Hexagonal YCoGa from first principles

The starting structure is a calculated one from the Open Quantum Materials Database.

Method
r2SCAN: meta-GGA DFT (our DFT code), gave the structure
HSE06: hybrid DFT (our DFT code), at the r2SCAN geometry
PBEsol: plane-wave DFT (our DFT code), relaxed for itself

Computing times, on virtual CPUs of a shared AMD EPYC server
Method | k-points | One run
r2SCAN (our DFT code) | 5×5×9 | 59 s on 1 CPU
r2SCAN (VASP) | 5×5×9 | not given
PBEsol (our DFT code) | 5×5×9 | 31 s on 1 CPU
r2SCAN (our DFT code, second run) | 5×5×9 | 33 s on 1 CPU
HSE06 (our DFT code) | 5×5×9 | 81 s on 6 CPUs
HSE12s (our DFT code) | 5×5×9 | 1.7 min on 6 CPUs
One run is the wall time to compute the 9-atom cell from scratch, at fixed geometry with those k-points, plus any analysis of its bands, orbitals and charges, which differs between methods.

The properties listed below are for a state with no moment on Co. HSE06 tends to make a metal's bands too wide and its moments too large, so a GGA is often nearer to measurement. The density of states is a broadened average over interpolated bands, and can be 20% or more from the value at the Fermi level itself.

Structure
The crystal is hexagonal (P-62m). Its primitive cell in JSON:
{"lattice_angstrom": [[6.9028, 0.0, 0.0], [-3.4514, 5.978, 0.0], [0.0, 0.0, 3.78]], "species": ["Co", "Co", "Co", "Ga", "Ga", "Ga", "Y", "Y", "Y"], "fractional": [[0.0, 0.0, 0.0], [0.6667, 0.3333, 0.5], [0.3333, 0.6667, 0.5], [0.0, 0.2429, 0.5], [0.2429, 0.0, 0.5], [0.7571, 0.7571, 0.5], [0.0, 0.5878, 0.0], [0.5878, 0.0, 0.0], [0.4122, 0.4122, 0.0]]}

Properties
Property | Method and value
Formation energy (eV/atom) | r2SCAN gives −0.362, PBEsol gives −0.474
Volume per atom (Å³) | r2SCAN gives 17.33, PBEsol gives 16.88
Bulk modulus (GPa) | PBEsol gives 110
Density of states at E_F (states/eV per atom) | r2SCAN gives 0.81, HSE06 gives 0.56, PBEsol gives 0.84
Shear modulus (GPa) | PBEsol gives 40

It has no band gap in r2SCAN. It has none in HSE06 or HSE12s either. The machine-learned potential SevenNet-0 disagrees on the shear modulus, giving 22 GPa.

Stability
At 0 K, PBEsol finds no imaginary vibration at the zone centre.